Relaxed structures: Sc4AuZnGa2

One point defect at a time was put into Sc4AuZnGa2: Sc vacancy (next to 3 Au, 4 Ga and 1 Zn); Ga vacancy; Sc-on-Au antisite. The perfect cell has 32 atoms. Its lattice was held, and the atoms relaxed.

Sc4AuZnGa2 (R-3m), relaxed in r2SCAN:
{"group": "R-3m", "cell": {"a": 4.742, "c": 23.262}, "sites": [["Au", "3a", 0, 0, 0], ["Ga", "6c", 0, 0, 0.2476], ["Sc", "6c", 0, 0, 0.1247], ["Sc", "6c", 0, 0, 0.3748], ["Zn", "3b", 0, 0, 0.5]]}

Sc4AuZnGa2 (R-3m), relaxed in PBEsol:
{"group": "R-3m", "cell": {"a": 4.701, "c": 23.049}, "sites": [["Au", "3a", 0, 0, 0], ["Ga", "6c", 0, 0, 0.248], ["Sc", "6c", 0, 0, 0.1251], ["Sc", "6c", 0, 0, 0.3753], ["Zn", "3b", 0, 0, 0.5]]}

Sc4AuZnGa2 (R-3m), relaxed in r2SCAN+D3(BJ)+SOC:
{"group": "R-3m", "cell": {"a": 4.707, "c": 23.091}, "sites": [["Au", "3a", 0, 0, 0], ["Ga", "6c", 0, 0, 0.2473], ["Sc", "6c", 0, 0, 0.1246], ["Sc", "6c", 0, 0, 0.3747], ["Zn", "3b", 0, 0, 0.5]]}

A neutral Sc vacancy (next to 3 Au, 4 Ga and 1 Zn) in Sc4AuZnGa2 (R-3m), 32-atom cell, relaxed in r2SCAN:
{"group": "R3m", "cell": {"a": 9.484, "c": 23.262}, "sites": [["Au", "3a", 0, 0, 0.4889], ["Au", "9b", 0.1811, 0.3622, 0.8349], ["Ga", "3a", 0, 0, 0.2471], ["Ga", "3a", 0, 0, 0.7396], ["Ga", "9b", 0.1729, 0.3458, 0.0832], ["Ga", "9b", 0.1736, 0.3472, 0.5884], ["Sc", "3a", 0, 0, 0.1199], ["Sc", "3a", 0, 0, 0.3708], ["Sc", "3a", 0, 0, 0.6196], ["Sc", "9b", 0.1689, 0.3377, 0.958], ["Sc", "9b", 0.1717, 0.3435, 0.7094], ["Sc", "9b", 0.1725, 0.3449, 0.2098], ["Sc", "9b", 0.1794, 0.3589, 0.4644], ["Zn", "3a", 0, 0, 0.9831], ["Zn", "9b", 0.1712, 0.3424, 0.3369]]}

A neutral Sc vacancy (next to 3 Au, 4 Ga and 1 Zn) in Sc4AuZnGa2 (R-3m), 32-atom cell, relaxed in PBEsol:
{"group": "R3m", "cell": {"a": 9.403, "c": 23.049}, "sites": [["Au", "3a", 0, 0, 0.4885], ["Au", "9b", 0.18, 0.3601, 0.8355], ["Ga", "3a", 0, 0, 0.2463], ["Ga", "3a", 0, 0, 0.7395], ["Ga", "9b", 0.1731, 0.3463, 0.0839], ["Ga", "9b", 0.1752, 0.3504, 0.5878], ["Sc", "3a", 0, 0, 0.1197], ["Sc", "3a", 0, 0, 0.3701], ["Sc", "3a", 0, 0, 0.6192], ["Sc", "9b", 0.1696, 0.3392, 0.959], ["Sc", "9b", 0.1722, 0.3443, 0.7091], ["Sc", "9b", 0.1725, 0.3449, 0.2105], ["Sc", "9b", 0.1789, 0.3578, 0.4637], ["Zn", "3a", 0, 0, 0.9817], ["Zn", "9b", 0.1716, 0.3431, 0.337]]}

A neutral Sc vacancy (next to 3 Au, 4 Ga and 1 Zn) in Sc4AuZnGa2 (R-3m), 32-atom cell, relaxed in r2SCAN+D3(BJ)+SOC:
{"group": "R3m", "cell": {"a": 9.414, "c": 23.091}, "sites": [["Au", "3a", 0, 0, 0.4878], ["Au", "9b", 0.1813, 0.3626, 0.8354], ["Ga", "3a", 0, 0, 0.2462], ["Ga", "3a", 0, 0, 0.7386], ["Ga", "9b", 0.1737, 0.3474, 0.0833], ["Ga", "9b", 0.1745, 0.3489, 0.5887], ["Sc", "3a", 0, 0, 0.1195], ["Sc", "3a", 0, 0, 0.3699], ["Sc", "3a", 0, 0, 0.6187], ["Sc", "9b", 0.1694, 0.3388, 0.9583], ["Sc", "9b", 0.1722, 0.3444, 0.7097], ["Sc", "9b", 0.1729, 0.3457, 0.2099], ["Sc", "9b", 0.1801, 0.3602, 0.4647], ["Zn", "3a", 0, 0, 0.9819], ["Zn", "9b", 0.1717, 0.3435, 0.3372]]}

A neutral Ga vacancy in Sc4AuZnGa2 (R-3m), 32-atom cell, relaxed in r2SCAN:
{"group": "R3m", "cell": {"a": 9.484, "c": 23.262}, "sites": [["Au", "3a", 0, 0, 0.9994], ["Au", "9b", 0.1669, 0.3339, 0.334], ["Ga", "3a", 0, 0, 0.7493], ["Ga", "9b", 0.0017, 0.5009, 0.7532], ["Ga", "9b", 0.1669, 0.3338, 0.5796], ["Sc", "3a", 0, 0, 0.1294], ["Sc", "3a", 0, 0, 0.3731], ["Sc", "3a", 0, 0, 0.6236], ["Sc", "3a", 0, 0, 0.874], ["Sc", "9b", 0.0105, 0.5053, 0.8765], ["Sc", "9b", 0.1667, 0.3334, 0.4579], ["Sc", "9b", 0.1679, 0.3358, 0.7078], ["Sc", "9b", 0.1694, 0.3387, 0.9574], ["Zn", "3a", 0, 0, 0.5001], ["Zn", "9b", 0.1686, 0.3372, 0.8347]]}

A neutral Ga vacancy in Sc4AuZnGa2 (R-3m), 32-atom cell, relaxed in PBEsol:
{"group": "R3m", "cell": {"a": 9.403, "c": 23.049}, "sites": [["Au", "3a", 0, 0, 0.9943], ["Au", "9b", 0.17, 0.34, 0.3351], ["Ga", "3a", 0, 0, 0.7476], ["Ga", "9b", 0.1668, 0.3336, 0.0865], ["Ga", "9b", 0.1682, 0.3364, 0.5809], ["Sc", "3a", 0, 0, 0.1296], ["Sc", "3a", 0, 0, 0.3733], ["Sc", "3a", 0, 0, 0.6225], ["Sc", "3a", 0, 0, 0.8722], ["Sc", "9b", 0.009, 0.5045, 0.8763], ["Sc", "9b", 0.1673, 0.3346, 0.4588], ["Sc", "9b", 0.1692, 0.3385, 0.7085], ["Sc", "9b", 0.1709, 0.3417, 0.9571], ["Zn", "3a", 0, 0, 0.4994], ["Zn", "9b", 0.1682, 0.3363, 0.8344]]}

A neutral Ga vacancy in Sc4AuZnGa2 (R-3m), 32-atom cell, relaxed in r2SCAN+D3(BJ)+SOC:
{"group": "R3m", "cell": {"a": 9.414, "c": 23.091}, "sites": [["Au", "3a", 0, 0, 0.9985], ["Au", "9b", 0.1676, 0.3352, 0.3342], ["Ga", "3a", 0, 0, 0.7495], ["Ga", "9b", 0.0013, 0.5006, 0.7535], ["Ga", "9b", 0.167, 0.3339, 0.5795], ["Sc", "3a", 0, 0, 0.1294], ["Sc", "3a", 0, 0, 0.3727], ["Sc", "3a", 0, 0, 0.6235], ["Sc", "3a", 0, 0, 0.874], ["Sc", "9b", 0.0001, 0.5001, 0.1246], ["Sc", "9b", 0.0114, 0.5057, 0.8767], ["Sc", "9b", 0.1682, 0.3364, 0.7077], ["Sc", "9b", 0.1698, 0.3395, 0.9574], ["Zn", "3a", 0, 0, 0.5], ["Zn", "9b", 0.1682, 0.3364, 0.8345]]}

A neutral Sc-on-Au antisite in Sc4AuZnGa2 (R-3m), 32-atom cell, relaxed in r2SCAN:
{"group": "R-3m", "cell": {"a": 9.484, "c": 23.262}, "sites": [["Au", "9e", 0, 0.5, 0], ["Ga", "6c", 0, 0, 0.2476], ["Ga", "18h", 0.0207, 0.5103, 0.7473], ["Sc", "3a", 0, 0, 0], ["Sc", "6c", 0, 0, 0.1299], ["Sc", "6c", 0, 0, 0.378], ["Sc", "18h", 0.0081, 0.5041, 0.1264], ["Sc", "18h", 0.0147, 0.5073, 0.3767], ["Zn", "3b", 0, 0, 0.5], ["Zn", "9d", 0, 0.5, 0.5]]}

A neutral Sc-on-Au antisite in Sc4AuZnGa2 (R-3m), 32-atom cell, relaxed in PBEsol:
{"group": "R-3m", "cell": {"a": 9.403, "c": 23.049}, "sites": [["Au", "9e", 0, 0.5, 0], ["Ga", "6c", 0, 0, 0.2479], ["Ga", "18h", 0.0183, 0.5092, 0.7478], ["Sc", "3a", 0, 0, 0], ["Sc", "6c", 0, 0, 0.1297], ["Sc", "6c", 0, 0, 0.3779], ["Sc", "18h", 0.0071, 0.5035, 0.1265], ["Sc", "18h", 0.0123, 0.5062, 0.3767], ["Zn", "3b", 0, 0, 0.5], ["Zn", "9d", 0, 0.5, 0.5]]}

A neutral Sc-on-Au antisite in Sc4AuZnGa2 (R-3m), 32-atom cell, relaxed in r2SCAN+D3(BJ)+SOC:
{"group": "R-3m", "cell": {"a": 9.414, "c": 23.091}, "sites": [["Au", "9e", 0, 0.5, 0], ["Ga", "6c", 0, 0, 0.2474], ["Ga", "18h", 0.0204, 0.5102, 0.7476], ["Sc", "3a", 0, 0, 0], ["Sc", "6c", 0, 0, 0.1298], ["Sc", "6c", 0, 0, 0.3778], ["Sc", "18h", 0.0081, 0.5041, 0.1263], ["Sc", "18h", 0.0146, 0.5073, 0.3766], ["Zn", "3b", 0, 0, 0.5], ["Zn", "9d", 0, 0.5, 0.5]]}
